Relaxed structures: AlBN2

Hydrostatic pressure was applied to AlBN2. The atoms and the lattice relaxed at each pressure.

AlBN2 (P-6m2), at 2 GPa, relaxed in PBE+D3(BJ) (VASP):
{"group": "P-6m2", "cell": {"a": 2.861, "c": 6.435}, "sites": [["Al", "1a", 0, 0, 0], ["B", "1b", 0, 0, 0.5], ["N", "1d", "1/3", "2/3", 0.5], ["N", "1e", "2/3", "1/3", 0]]}

AlBN2 (P-6m2), at 4 GPa, relaxed in PBE+D3(BJ) (VASP):
{"group": "P-6m2", "cell": {"a": 2.854, "c": 6.197}, "sites": [["Al", "1a", 0, 0, 0], ["B", "1b", 0, 0, 0.5], ["N", "1d", "1/3", "2/3", 0.5], ["N", "1e", "2/3", "1/3", 0]]}

AlBN2 (P-6m2), at 8 GPa, relaxed in PBE+D3(BJ) (VASP):
{"group": "P-6m2", "cell": {"a": 2.842, "c": 5.886}, "sites": [["Al", "1a", 0, 0, 0], ["B", "1b", 0, 0, 0.5], ["N", "1d", "1/3", "2/3", 0.5], ["N", "1e", "2/3", "1/3", 0]]}
